Trigonal Hf4Zr3N7 from first principles

The starting structure is that of HfN (Fm-3m), with 3/7 of the Hf replaced by Zr in one ordered arrangement.

PBEsol: plane-wave DFT (VASP), gave the structure
MACE-MPA-0: machine-learned potential, relaxed for itself

Computing times, on virtual CPUs of a shared server
Method | k-points | One run
PBEsol (VASP) | 12×12×12 | 3.7 min on 16 CPUs
r2SCAN (VASP) | 12×12×12 | 22 min on 16 CPUs
MACE-MPA-0 | n/a | under 1 s on 1 CPU
One run is the wall time to compute the 14-atom cell from scratch, at fixed geometry with those k-points, plus any analysis of its bands, orbitals and charges, which differs between methods.

The density of states is a broadened average over interpolated bands, and can be 20% or more from the value at the Fermi level itself. The k-mesh alone can make changes of about 3% in the density of states, so its trend here is hardly resolved.

data_Hf4Zr3N7
_symmetry_space_group_name_H-M 'R-3m'
_symmetry_Int_Tables_number 166
_cell_length_a 3.194
_cell_length_b 3.194
_cell_length_c 54.828
_cell_angle_alpha 90
_cell_angle_beta 90
_cell_angle_gamma 120
loop_
_atom_site_label
_atom_site_fract_x
_atom_site_fract_y
_atom_site_fract_z
N1 0 0 0.4287
N2 0 0 0.1418
N3 0 0 0.2845
N4 0 0 0
Zr1 0 0 0.5
Zr2 0 0 0.3573
Hf1 0 0 0.0716
Hf2 0 0 0.2141

Method | Formation energy (eV/atom) | Volume per atom (Å³) | Bulk modulus (GPa) | Density of states within 0.4 eV of E_F (states/eV per atom)
PBEsol | −1.982 | 11.53 | n/a | 0.30
MACE-MPA-0 | −1.792 | 11.91 | 264 | n/a

It has no band gap in PBEsol, and the states at the Fermi level are mainly Hf d and Zr d.

At 0 K, MACE-MPA-0 finds no imaginary vibration in a supercell of 56 atoms.